Relaxed structures: Ag5InSnSb

Biaxial strain was applied to Ag5InSnSb in the (001) plane. Positive strain is tensile. Indices refer to the conventional cell of the ordered crystal (Pmm2). The atoms and the rest of the lattice relaxed, so that the only stress is the imposed one.

Ag5InSnSb (Pmm2), -3% biaxial strain in the (001) plane, relaxed in PBEsol (Quantum ESPRESSO) (doubtful):
{"group": "Pmm2", "cell": {"a": 4.694, "b": 5.996, "c": 5.514}, "sites": [["Ag", "1c", 0.5, 0, 0.3081], ["Ag", "2g", 0, 0.2462, 0.1626], ["Ag", "2h", 0.5, 0.2435, 0.848], ["In", "1b", 0, 0.5, 0.71], ["Sb", "1a", 0, 0, 0.6402], ["Sn", "1d", 0.5, 0.5, 0.3204]]}

Ag5InSnSb (Pmm2), -1.5% biaxial strain in the (001) plane, relaxed in PBEsol (Quantum ESPRESSO) (doubtful):
{"group": "Pmm2", "cell": {"a": 4.767, "b": 6.088, "c": 5.315}, "sites": [["Ag", "1c", 0.5, 0, 0.3163], ["Ag", "2g", 0, 0.2462, 0.1642], ["Ag", "2h", 0.5, 0.2436, 0.8445], ["In", "1b", 0, 0.5, 0.6972], ["Sb", "1a", 0, 0, 0.6516], ["Sn", "1d", 0.5, 0.5, 0.3175]]}

Ag5InSnSb (Pmm2), +1.5% biaxial strain in the (001) plane, relaxed in PBEsol (Quantum ESPRESSO) (doubtful):
{"group": "Pmm2", "cell": {"a": 4.912, "b": 6.274, "c": 5.076}, "sites": [["Ag", "1c", 0.5, 0, 0.3243], ["Ag", "2g", 0, 0.2479, 0.1644], ["Ag", "2h", 0.5, 0.2419, 0.8415], ["In", "1b", 0, 0.5, 0.6879], ["Sb", "1a", 0, 0, 0.6591], ["Sn", "1d", 0.5, 0.5, 0.3169]]}

Ag5InSnSb (Pmm2), +3% biaxial strain in the (001) plane, relaxed in PBEsol (Quantum ESPRESSO) (doubtful):
{"group": "Pmm2", "cell": {"a": 4.985, "b": 6.366, "c": 4.99}, "sites": [["Ag", "1c", 0.5, 0, 0.3271], ["Ag", "2g", 0, 0.249, 0.1643], ["Ag", "2h", 0.5, 0.2405, 0.8407], ["In", "1b", 0, 0.5, 0.6863], ["Sb", "1a", 0, 0, 0.6607], ["Sn", "1d", 0.5, 0.5, 0.3159]]}

Ag5InSnSb (Pmm2), +3% biaxial strain in the (001) plane, other dimensions held, relaxed in PBEsol (Quantum ESPRESSO) (doubtful):
{"group": "Pmm2", "cell": {"a": 4.985, "b": 6.366, "c": 5.182}, "sites": [["Ag", "1c", 0.5, 0, 0.3256], ["Ag", "2g", 0, 0.246, 0.162], ["Ag", "2h", 0.5, 0.2383, 0.8457], ["In", "1b", 0, 0.5, 0.6909], ["Sb", "1a", 0, 0, 0.6539], ["Sn", "1d", 0.5, 0.5, 0.314]]}
